Relaxed structures: GaS

The amount of Cr in GaS was varied, by putting it in place of one S atom in cells of 28, 16 and 8 atoms. In each cell the atoms and the lattice relaxed.

GaS (R-3m), relaxed in rVV10 (our DFT code):
{"group": "R-3m", "cell": {"a": 3.661, "c": 23.222}, "sites": [["Ga", "6c", 0, 0, 0.0533], ["S", "6c", 0, 0, 0.2335]]}

Cr substituting for S in GaS (R-3m), 7.14% Cr, spin-polarized, relaxed in rVV10 (our DFT code):
{"group": "R3", "cell": {"a": 9.687, "c": 22.568}, "sites": [["Cr", "3a", 0, 0, 0.8116], ["Ga", "3a", 0, 0, 0.0595], ["Ga", "3a", 0, 0, 0.952], ["Ga", "9b", 0.0421, 0.2089, 0.7245], ["Ga", "9b", 0.0512, 0.2333, 0.6126], ["Ga", "9b", 0.1403, 0.7125, 0.9414], ["Ga", "9b", 0.1449, 0.7195, 0.0508], ["S", "3a", 0, 0, 0.2277], ["S", "9b", 0.0413, 0.226, 0.8957], ["S", "9b", 0.0516, 0.2392, 0.43], ["S", "9b", 0.1389, 0.7141, 0.7671], ["S", "9b", 0.1467, 0.7184, 0.2276]]}

Cr substituting for S in GaS (R-3m), 7.14% Cr, spin-polarized, relaxed in r2SCAN+rVV10 (our DFT code):
{"group": "R3", "cell": {"a": 9.471, "c": 22.521}, "sites": [["Cr", "3a", 0, 0, 0.8106], ["Ga", "3a", 0, 0, 0.058], ["Ga", "3a", 0, 0, 0.9519], ["Ga", "9b", 0.0419, 0.2079, 0.7225], ["Ga", "9b", 0.0506, 0.233, 0.6129], ["Ga", "9b", 0.1408, 0.713, 0.9428], ["Ga", "9b", 0.1444, 0.7193, 0.0506], ["S", "3a", 0, 0, 0.2292], ["S", "9b", 0.0416, 0.2278, 0.8972], ["S", "9b", 0.0521, 0.2407, 0.4293], ["S", "9b", 0.1399, 0.7165, 0.766], ["S", "9b", 0.1459, 0.7178, 0.2288]]}

Cr substituting for S in GaS (R-3m), 12.5% Cr, spin-polarized, relaxed in rVV10 (our DFT code):
{"group": "R3m", "cell": {"a": 7.322, "c": 22.211}, "sites": [["Cr", "3a", 0, 0, 0.8105], ["Ga", "3a", 0, 0, 0.0588], ["Ga", "3a", 0, 0, 0.9494], ["Ga", "9b", 0.1682, 0.3364, 0.2754], ["Ga", "9b", 0.1888, 0.3776, 0.3888], ["S", "3a", 0, 0, 0.2293], ["S", "9b", 0.1706, 0.3412, 0.0962], ["S", "9b", 0.1747, 0.3494, 0.5569]]}

Cr substituting for S in GaS (R-3m), 12.5% Cr, spin-polarized, relaxed in LDA (GPAW):
{"group": "R3m", "cell": {"a": 7.101, "c": 21.432}, "sites": [["Cr", "3a", 0, 0, 0.8132], ["Ga", "3a", 0, 0, 0.06], ["Ga", "3a", 0, 0, 0.9494], ["Ga", "9b", 0.1699, 0.3398, 0.2753], ["Ga", "9b", 0.193, 0.3861, 0.3894], ["S", "3a", 0, 0, 0.2283], ["S", "9b", 0.1728, 0.3456, 0.0976], ["S", "9b", 0.1748, 0.3496, 0.5541]]}

Cr substituting for S in GaS (R-3m), 12.5% Cr, spin-polarized, relaxed in r2SCAN+rVV10 (our DFT code):
{"group": "R3m", "cell": {"a": 7.145, "c": 22.178}, "sites": [["Cr", "3a", 0, 0, 0.8094], ["Ga", "3a", 0, 0, 0.0569], ["Ga", "3a", 0, 0, 0.949], ["Ga", "9b", 0.1682, 0.3365, 0.2765], ["Ga", "9b", 0.1884, 0.3767, 0.3875], ["S", "3a", 0, 0, 0.2303], ["S", "9b", 0.1706, 0.3411, 0.0956], ["S", "9b", 0.1728, 0.3456, 0.5586]]}

Cr substituting for S in GaS (R-3m), 25% Cr, spin-polarized, relaxed in rVV10 (our DFT code):
8
Lattice="1.8067 -3.1292 0 1.8067 3.1292 0 -1.8067 -1.0431 14.6762" pbc="T T T"
Ga 0 0 1.47
S 1.807 1.043 3.305
Cr 0 0 4.026
Ga 1.807 1.043 5.876
Ga 0 -2.086 8.37
S 1.807 -1.043 9.49
S 0 -2.086 12.538
Ga 1.807 -1.043 13.631
